Relaxed structures: V2Co3Ni

Hydrostatic pressure was applied to V2Co3Ni. The atoms and the lattice relaxed at each pressure.

V2Co3Ni (Cmmm), relaxed in PBEsol (our DFT code):
{"group": "Cmmm", "cell": {"a": 3.567, "b": 10.794, "c": 3.367}, "sites": [["Co", "2c", 0, 0.5, 0.5], ["Co", "4j", 0, 0.1661, 0.5], ["Ni", "2a", 0, 0, 0], ["V", "4i", 0, 0.3413, 0]]}

V2Co3Ni (Cmmm), relaxed in LDA (VASP):
{"group": "Cmmm", "cell": {"a": 3.532, "b": 10.688, "c": 3.337}, "sites": [["Co", "2c", 0, 0.5, 0.5], ["Co", "4j", 0, 0.166, 0.5], ["Ni", "2a", 0, 0, 0], ["V", "4i", 0, 0.3414, 0]]}

V2Co3Ni (Cmmm), relaxed in r2SCAN+rVV10 (our DFT code):
{"group": "Cmmm", "cell": {"a": 3.57, "b": 10.82, "c": 3.362}, "sites": [["Co", "2c", 0, 0.5, 0.5], ["Co", "4j", 0, 0.1662, 0.5], ["Ni", "2a", 0, 0, 0], ["V", "4i", 0, 0.3415, 0]]}

V2Co3Ni (Cmmm), relaxed in MS-PBEl (VASP):
{"group": "Cmmm", "cell": {"a": 3.575, "b": 10.849, "c": 3.385}, "sites": [["Co", "2c", 0, 0.5, 0.5], ["Co", "4j", 0, 0.1663, 0.5], ["Ni", "2a", 0, 0, 0], ["V", "4i", 0, 0.3415, 0]]}

V2Co3Ni (Cmmm), relaxed in HSE06 (our DFT code):
{"group": "Cmmm", "cell": {"a": 3.617, "b": 10.815, "c": 3.302}, "sites": [["Co", "2c", 0, 0.5, 0.5], ["Co", "4j", 0, 0.1692, 0.5], ["Ni", "2a", 0, 0, 0], ["V", "4i", 0, 0.3438, 0]]}

V2Co3Ni (Cmmm), relaxed in WC (SIESTA):
{"group": "Cmmm", "cell": {"a": 3.571, "b": 10.84, "c": 3.375}, "sites": [["Co", "2c", 0, 0.5, 0.5], ["Co", "4j", 0, 0.1662, 0.5], ["Ni", "2a", 0, 0, 0], ["V", "4i", 0, 0.3413, 0]]}

V2Co3Ni (Cmmm), at 2.5 GPa, relaxed in r2SCAN (our DFT code):
{"group": "Cmmm", "cell": {"a": 3.57, "b": 10.812, "c": 3.36}, "sites": [["Co", "2c", 0, 0.5, 0.5], ["Co", "4j", 0, 0.1663, 0.5], ["Ni", "2a", 0, 0, 0], ["V", "4i", 0, 0.3415, 0]]}

V2Co3Ni (Cmmm), at 2.5 GPa, relaxed in PBEsol (our DFT code):
{"group": "Cmmm", "cell": {"a": 3.555, "b": 10.758, "c": 3.358}, "sites": [["Co", "2c", 0, 0.5, 0.5], ["Co", "4j", 0, 0.1661, 0.5], ["Ni", "2a", 0, 0, 0], ["V", "4i", 0, 0.3412, 0]]}

V2Co3Ni (Cmmm), at 2.5 GPa, relaxed in r2SCAN+rVV10 (our DFT code):
{"group": "Cmmm", "cell": {"a": 3.558, "b": 10.784, "c": 3.353}, "sites": [["Co", "2c", 0, 0.5, 0.5], ["Co", "4j", 0, 0.1662, 0.5], ["Ni", "2a", 0, 0, 0], ["V", "4i", 0, 0.3414, 0]]}

V2Co3Ni (Cmmm), at 2.5 GPa, relaxed in HSE06 (our DFT code):
{"group": "Cmmm", "cell": {"a": 3.604, "b": 10.78, "c": 3.295}, "sites": [["Co", "2c", 0, 0.5, 0.5], ["Co", "4j", 0, 0.1691, 0.5], ["Ni", "2a", 0, 0, 0], ["V", "4i", 0, 0.3438, 0]]}

V2Co3Ni (Cmmm), at 2.5 GPa, relaxed in WC (SIESTA):
{"group": "Cmmm", "cell": {"a": 3.56, "b": 10.81, "c": 3.364}, "sites": [["Co", "2c", 0, 0.5, 0.5], ["Co", "4j", 0, 0.1661, 0.5], ["Ni", "2a", 0, 0, 0], ["V", "4i", 0, 0.3412, 0]]}

V2Co3Ni (Cmmm), at 5 GPa, relaxed in r2SCAN (our DFT code):
{"group": "Cmmm", "cell": {"a": 3.558, "b": 10.778, "c": 3.351}, "sites": [["Co", "2c", 0, 0.5, 0.5], ["Co", "4j", 0, 0.1663, 0.5], ["Ni", "2a", 0, 0, 0], ["V", "4i", 0, 0.3414, 0]]}

V2Co3Ni (Cmmm), at 5 GPa, relaxed in PBEsol (our DFT code):
{"group": "Cmmm", "cell": {"a": 3.543, "b": 10.724, "c": 3.349}, "sites": [["Co", "2c", 0, 0.5, 0.5], ["Co", "4j", 0, 0.166, 0.5], ["Ni", "2a", 0, 0, 0], ["V", "4i", 0, 0.3411, 0]]}

V2Co3Ni (Cmmm), at 5 GPa, relaxed in r2SCAN+rVV10 (our DFT code):
{"group": "Cmmm", "cell": {"a": 3.547, "b": 10.75, "c": 3.344}, "sites": [["Co", "2c", 0, 0.5, 0.5], ["Co", "4j", 0, 0.1662, 0.5], ["Ni", "2a", 0, 0, 0], ["V", "4i", 0, 0.3413, 0]]}

V2Co3Ni (Cmmm), at 5 GPa, relaxed in HSE06 (our DFT code):
{"group": "Cmmm", "cell": {"a": 3.591, "b": 10.745, "c": 3.287}, "sites": [["Co", "2c", 0, 0.5, 0.5], ["Co", "4j", 0, 0.169, 0.5], ["Ni", "2a", 0, 0, 0], ["V", "4i", 0, 0.3437, 0]]}

V2Co3Ni (Cmmm), at 5 GPa, relaxed in WC (SIESTA):
{"group": "Cmmm", "cell": {"a": 3.547, "b": 10.776, "c": 3.356}, "sites": [["Co", "2c", 0, 0.5, 0.5], ["Co", "4j", 0, 0.166, 0.5], ["Ni", "2a", 0, 0, 0], ["V", "4i", 0, 0.341, 0]]}

V2Co3Ni (Cmmm), at 10 GPa, relaxed in r2SCAN (our DFT code):
{"group": "Cmmm", "cell": {"a": 3.536, "b": 10.713, "c": 3.334}, "sites": [["Co", "2c", 0, 0.5, 0.5], ["Co", "4j", 0, 0.1662, 0.5], ["Ni", "2a", 0, 0, 0], ["V", "4i", 0, 0.3413, 0]]}

V2Co3Ni (Cmmm), at 10 GPa, relaxed in PBEsol (our DFT code):
{"group": "Cmmm", "cell": {"a": 3.521, "b": 10.66, "c": 3.332}, "sites": [["Co", "2c", 0, 0.5, 0.5], ["Co", "4j", 0, 0.166, 0.5], ["Ni", "2a", 0, 0, 0], ["V", "4i", 0, 0.341, 0]]}

V2Co3Ni (Cmmm), at 10 GPa, relaxed in LDA (VASP):
{"group": "Cmmm", "cell": {"a": 3.49, "b": 10.564, "c": 3.305}, "sites": [["Co", "2c", 0, 0.5, 0.5], ["Co", "4j", 0, 0.1659, 0.5], ["Ni", "2a", 0, 0, 0], ["V", "4i", 0, 0.3411, 0]]}

V2Co3Ni (Cmmm), at 10 GPa, relaxed in r2SCAN+rVV10 (our DFT code):
{"group": "Cmmm", "cell": {"a": 3.525, "b": 10.687, "c": 3.328}, "sites": [["Co", "2c", 0, 0.5, 0.5], ["Co", "4j", 0, 0.1661, 0.5], ["Ni", "2a", 0, 0, 0], ["V", "4i", 0, 0.3412, 0]]}

V2Co3Ni (Cmmm), at 10 GPa, relaxed in MS-PBEl (VASP):
{"group": "Cmmm", "cell": {"a": 3.53, "b": 10.712, "c": 3.348}, "sites": [["Co", "2c", 0, 0.5, 0.5], ["Co", "4j", 0, 0.1661, 0.5], ["Ni", "2a", 0, 0, 0], ["V", "4i", 0, 0.3412, 0]]}

V2Co3Ni (Cmmm), at 10 GPa, relaxed in HSE06 (our DFT code):
{"group": "Cmmm", "cell": {"a": 3.568, "b": 10.68, "c": 3.273}, "sites": [["Co", "2c", 0, 0.5, 0.5], ["Co", "4j", 0, 0.1689, 0.5], ["Ni", "2a", 0, 0, 0], ["V", "4i", 0, 0.3435, 0]]}

V2Co3Ni (Cmmm), at 10 GPa, relaxed in WC (SIESTA):
{"group": "Cmmm", "cell": {"a": 3.523, "b": 10.706, "c": 3.34}, "sites": [["Co", "2c", 0, 0.5, 0.5], ["Co", "4j", 0, 0.1657, 0.5], ["Ni", "2a", 0, 0, 0], ["V", "4i", 0, 0.3408, 0]]}
